Relaxed structures: V8Ta

In V8Ta, every V atom was replaced by Cr, Nb or Hf. Each began in the structure of V8Ta, and the atoms and the lattice relaxed within its symmetry.

Nb8Ta (I4/mmm), relaxed in PBEsol (VASP):
{"group": "I4/mmm", "cell": {"a": 9.816, "c": 3.269}, "sites": [["Nb", "8h", 0.1672, 0.1672, 0.5], ["Nb", "8i", 0, 0.3328, 0], ["Ta", "2a", 0, 0, 0]]}

Hf8Ta (I4/mmm), relaxed in PBEsol (VASP):
{"group": "I4/mmm", "cell": {"a": 9.294, "c": 4.385}, "sites": [["Hf", "8h", 0.1641, 0.1641, 0.5], ["Hf", "8i", 0, 0.332, 0], ["Ta", "2a", 0, 0, 0]]}

Nb8Ta (I4/mmm), held on the lattice of V8Ta, relaxed in r2SCAN (VASP):
{"group": "I4/mmm", "cell": {"a": 9.093, "c": 3.022}, "sites": [["Nb", "8h", 0.1677, 0.1677, 0.5], ["Nb", "8i", 0, 0.333, 0], ["Ta", "2a", 0, 0, 0]]}

Nb8Ta (I4/mmm), held on the lattice of V8Ta, relaxed in PBEsol (VASP):
{"group": "I4/mmm", "cell": {"a": 9.013, "c": 2.996}, "sites": [["Nb", "8h", 0.1676, 0.1676, 0.5], ["Nb", "8i", 0, 0.3331, 0], ["Ta", "2a", 0, 0, 0]]}
